Relaxed structures: Rb2AgLaCl6

Biaxial strain was applied to Rb2AgLaCl6 in the (110) plane. Positive strain is tensile. The atoms and the rest of the lattice relaxed, so that the only stress is the imposed one.

Rb2AgLaCl6 (Fm-3m), unstable to distortion according to a learned potential, relaxed in r2SCAN (VASP):
{"group": "Fm-3m", "cell": {"a": 10.898}, "sites": [["Ag", "4b", 0, 0, 0.5], ["Cl", "24e", 0, 0, 0.2527], ["La", "4a", 0, 0, 0], ["Rb", "8c", 0.25, 0.25, 0.25]]}

Rb2AgLaCl6 (Fm-3m), -1.5% biaxial strain in the (110) plane, relaxed in r2SCAN (VASP):
{"group": "Immm", "cell": {"a": 7.59, "b": 7.855, "c": 10.735}, "sites": [["Ag", "2c", 0, 0, 0.5], ["Cl", "4i", 0, 0, 0.2549], ["Cl", "8n", 0.2489, 0.247, 0.5], ["La", "2a", 0, 0, 0], ["Rb", "4j", 0, 0.5, 0.2387]]}

Rb2AgLaCl6 (Fm-3m), -1.5% biaxial strain in the (110) plane, relaxed in PBEsol (VASP):
{"group": "Immm", "cell": {"a": 7.499, "b": 7.78, "c": 10.606}, "sites": [["Ag", "2c", 0, 0, 0.5], ["Cl", "4i", 0, 0, 0.2558], ["Cl", "8n", 0.2499, 0.2448, 0.5], ["La", "2a", 0, 0, 0], ["Rb", "4j", 0, 0.5, 0.2319]]}

Rb2AgLaCl6 (Fm-3m), -0.75% biaxial strain in the (110) plane, relaxed in r2SCAN (VASP):
{"group": "Immm", "cell": {"a": 7.648, "b": 7.783, "c": 10.816}, "sites": [["Ag", "2c", 0, 0, 0.5], ["Cl", "4i", 0, 0, 0.2539], ["Cl", "8n", 0.2481, 0.2473, 0.5], ["La", "2a", 0, 0, 0], ["Rb", "4j", 0, 0.5, 0.2446]]}

Rb2AgLaCl6 (Fm-3m), -0.75% biaxial strain in the (110) plane, relaxed in PBEsol (VASP):
{"group": "Immm", "cell": {"a": 7.556, "b": 7.696, "c": 10.686}, "sites": [["Ag", "2c", 0, 0, 0.5], ["Cl", "4i", 0, 0, 0.2547], ["Cl", "8n", 0.2473, 0.2466, 0.5], ["La", "2a", 0, 0, 0], ["Rb", "4j", 0, 0.5, 0.2445]]}

Rb2AgLaCl6 (Fm-3m), +0.75% biaxial strain in the (110) plane, relaxed in r2SCAN (VASP):
{"group": "Immm", "cell": {"a": 7.633, "b": 7.764, "c": 10.98}, "sites": [["Ag", "2c", 0, 0, 0.5], ["Cl", "4i", 0, 0, 0.2515], ["Cl", "8n", 0.2479, 0.2462, 0.5], ["La", "2a", 0, 0, 0], ["Rb", "4j", 0, 0.5, 0.2431]]}

Rb2AgLaCl6 (Fm-3m), +0.75% biaxial strain in the (110) plane, relaxed in PBEsol (VASP):
{"group": "Immm", "cell": {"a": 7.539, "b": 7.671, "c": 10.848}, "sites": [["Ag", "2c", 0, 0, 0.5], ["Cl", "4i", 0, 0, 0.2523], ["Cl", "8n", 0.2462, 0.2462, 0.5], ["La", "2a", 0, 0, 0], ["Rb", "4j", 0, 0.5, 0.2465]]}

Rb2AgLaCl6 (Fm-3m), +1.5% biaxial strain in the (110) plane, relaxed in r2SCAN (VASP):
{"group": "Immm", "cell": {"a": 7.566, "b": 7.822, "c": 11.062}, "sites": [["Ag", "2c", 0, 0, 0.5], ["Cl", "4i", 0, 0, 0.2503], ["Cl", "8n", 0.2496, 0.257, 0], ["La", "2a", 0, 0, 0], ["Rb", "4j", 0, 0.5, 0.228]]}

Rb2AgLaCl6 (Fm-3m), +1.5% biaxial strain in the (110) plane, relaxed in PBEsol (VASP):
{"group": "Immm", "cell": {"a": 7.47, "b": 7.728, "c": 10.929}, "sites": [["Ag", "2c", 0, 0, 0.5], ["Cl", "4i", 0, 0, 0.2509], ["Cl", "8n", 0.249, 0.2593, 0], ["La", "2a", 0, 0, 0], ["Rb", "4j", 0, 0.5, 0.2219]]}

Rb2AgLaCl6 (Fm-3m), +1.5% biaxial strain in the (110) plane, other dimensions held, relaxed in r2SCAN (VASP):
{"group": "Immm", "cell": {"a": 7.706, "b": 7.822, "c": 11.062}, "sites": [["Ag", "2c", 0, 0, 0.5], ["Cl", "4i", 0, 0, 0.2507], ["Cl", "8n", 0.2476, 0.2568, 0], ["La", "2a", 0, 0, 0], ["Rb", "4j", 0, 0.5, 0.2287]]}

Rb2AgLaCl6 (Fm-3m), +1.5% biaxial strain in the (110) plane, other dimensions held, relaxed in PBEsol (VASP):
{"group": "Immm", "cell": {"a": 7.614, "b": 7.728, "c": 10.929}, "sites": [["Ag", "2c", 0, 0, 0.5], ["Cl", "4i", 0, 0, 0.2516], ["Cl", "8n", 0.2469, 0.2471, 0.5], ["La", "2a", 0, 0, 0], ["Rb", "4j", 0, 0.5, 0.2471]]}
